Relaxed structures: GeSiCSn

Hydrostatic pressure was applied to GeSiCSn. The atoms and the lattice relaxed at each pressure.

GeSiCSn (P3m1), relaxed in MS-B86bl (VASP):
{"group": "P3m1", "cell": {"a": 3.737, "c": 6.199}, "sites": [["C", "1b", "1/3", "2/3", 0.8486], ["Ge", "1c", "2/3", "1/3", 0.3943], ["Si", "1b", "1/3", "2/3", 0.5404], ["Sn", "1c", "2/3", "1/3", 0.9667]]}

GeSiCSn (P3m1), at 5 GPa, relaxed in r2SCAN (our DFT code):
{"group": "P3m1", "cell": {"a": 3.658, "c": 6.096}, "sites": [["C", "1b", "1/3", "2/3", 0.8508], ["Ge", "1c", "2/3", "1/3", 0.3907], ["Si", "1b", "1/3", "2/3", 0.5412], ["Sn", "1c", "2/3", "1/3", 0.9673]]}

GeSiCSn (P3m1), at 5 GPa, relaxed in PBEsol (our DFT code):
{"group": "P3m1", "cell": {"a": 3.646, "c": 6.087}, "sites": [["C", "1b", "1/3", "2/3", 0.8519], ["Ge", "1c", "2/3", "1/3", 0.3894], ["Si", "1b", "1/3", "2/3", 0.5422], ["Sn", "1c", "2/3", "1/3", 0.9666]]}

GeSiCSn (P3m1), at 5 GPa, relaxed in MS-B86bl (VASP):
{"group": "P3m1", "cell": {"a": 3.677, "c": 6.104}, "sites": [["C", "1b", "1/3", "2/3", 0.8507], ["Ge", "1c", "2/3", "1/3", 0.3913], ["Si", "1b", "1/3", "2/3", 0.5407], ["Sn", "1c", "2/3", "1/3", 0.9672]]}

GeSiCSn (P3m1), at 10 GPa, relaxed in r2SCAN (our DFT code):
{"group": "P3m1", "cell": {"a": 3.61, "c": 6.027}, "sites": [["C", "1b", "1/3", "2/3", 0.8516], ["Ge", "1c", "2/3", "1/3", 0.3893], ["Si", "1b", "1/3", "2/3", 0.5413], ["Sn", "1c", "2/3", "1/3", 0.9677]]}

GeSiCSn (P3m1), at 10 GPa, relaxed in PBEsol (our DFT code):
{"group": "P3m1", "cell": {"a": 3.597, "c": 6.019}, "sites": [["C", "1b", "1/3", "2/3", 0.8527], ["Ge", "1c", "2/3", "1/3", 0.388], ["Si", "1b", "1/3", "2/3", 0.5423], ["Sn", "1c", "2/3", "1/3", 0.967]]}

GeSiCSn (P3m1), at 10 GPa, relaxed in MS-B86bl (VASP):
{"group": "P3m1", "cell": {"a": 3.623, "c": 6.033}, "sites": [["C", "1b", "1/3", "2/3", 0.8515], ["Ge", "1c", "2/3", "1/3", 0.3898], ["Si", "1b", "1/3", "2/3", 0.5407], ["Sn", "1c", "2/3", "1/3", 0.9679]]}

GeSiCSn (P3m1), at 15 GPa, relaxed in r2SCAN (our DFT code):
{"group": "P3m1", "cell": {"a": 3.569, "c": 5.969}, "sites": [["C", "1b", "1/3", "2/3", 0.8523], ["Ge", "1c", "2/3", "1/3", 0.3882], ["Si", "1b", "1/3", "2/3", 0.5414], ["Sn", "1c", "2/3", "1/3", 0.968]]}

GeSiCSn (P3m1), at 15 GPa, relaxed in PBEsol (our DFT code):
{"group": "P3m1", "cell": {"a": 3.554, "c": 5.962}, "sites": [["C", "1b", "1/3", "2/3", 0.8533], ["Ge", "1c", "2/3", "1/3", 0.3868], ["Si", "1b", "1/3", "2/3", 0.5425], ["Sn", "1c", "2/3", "1/3", 0.9674]]}

GeSiCSn (P3m1), at 15 GPa, relaxed in MS-B86bl (VASP):
{"group": "P3m1", "cell": {"a": 3.58, "c": 5.974}, "sites": [["C", "1b", "1/3", "2/3", 0.8519], ["Ge", "1c", "2/3", "1/3", 0.389], ["Si", "1b", "1/3", "2/3", 0.5408], ["Sn", "1c", "2/3", "1/3", 0.9683]]}
